Relaxed structures: Ti2NbTa2C5

The amount of Hf in Ti2NbTa2C5 was varied, by putting it in place of one Ta atom (site 2 of 2) in cells of 30 and 20 atoms. In each cell the atoms and the lattice relaxed.

Ti2NbTa2C5 (R3m), relaxed in PBE (VASP):
{"group": "R3m", "cell": {"a": 3.134, "c": 38.266}, "sites": [["C", "3a", 0, 0, 0.0019], ["C", "3a", 0, 0, 0.1992], ["C", "3a", 0, 0, 0.4001], ["C", "3a", 0, 0, 0.6005], ["C", "3a", 0, 0, 0.7984], ["Nb", "3a", 0, 0, 0.3016], ["Ta", "3a", 0, 0, 0.4984], ["Ta", "3a", 0, 0, 0.9002], ["Ti", "3a", 0, 0, 0.0986], ["Ti", "3a", 0, 0, 0.7013]]}

Hf substituting for Ta (site 2 of 2) in Ti2NbTa2C5 (R3m), 16.7% Hf, relaxed in PBE (VASP):
30
Lattice="0 -5.442 0.0004 -4.7129 2.721 -0.0007 1.5695 -0.9061 -12.7779" pbc="T T T"
C -0.002 -3.627 -12.706
C -1.572 -0.907 -12.707
C -3.144 1.815 -12.707
Ti -0.001 -5.44 -11.457
Ti -1.573 -2.721 -11.457
Ti -3.143 0 -11.453
C -3.143 -1.813 -10.229
C -0.001 -1.814 -10.232
C -1.573 0.907 -10.229
Ti -0.001 -3.624 -9.012
Ti -1.569 -0.908 -9.013
Ti -3.146 1.813 -9.013
C -0.001 -5.414 -7.744
C -1.596 -2.734 -7.745
C -3.119 -0.013 -7.744
Ta -3.143 -1.814 -6.461
Hf -0.001 -1.814 -6.454
Ta -1.572 0.907 -6.461
C -3.128 -3.619 -5.118
C -0.001 -3.645 -5.117
C -1.586 -0.898 -5.118
Ta -1.563 -2.716 -3.81
Ta -3.151 0.005 -3.81
Ta -0.001 -0.009 -3.81
C -3.142 -1.814 -2.533
C 0 -1.814 -2.519
C -1.571 0.907 -2.533
Nb 0 -3.623 -1.215
Nb -1.566 -0.91 -1.217
Nb -3.146 1.812 -1.216

Hf substituting for Ta (site 2 of 2) in Ti2NbTa2C5 (R3m), 25% Hf, relaxed in PBE (VASP):
20
Lattice="-1.5731 2.7246 0 1.5731 2.7246 0 0 -1.8164 -25.5955" pbc="T T T"
C 0 3.633 -25.562
Ti 0 1.816 -24.312
C 0 0 -23.087
Ti 0 3.633 -21.868
C 0 1.816 -20.611
Hf 0 0 -19.278
C 0 3.633 -17.859
Ta 0 1.816 -16.57
C 0 0 -15.288
Nb 0 3.633 -13.979
C 0 1.816 -12.689
Ti 0 0 -11.437
C 0 3.633 -10.216
Ti 0 1.816 -8.992
C 0 0 -7.731
Ta 0 3.633 -6.462
C 0 1.816 -5.152
Ta 0 0 -3.849
C 0 3.633 -2.565
Nb 0 1.816 -1.245
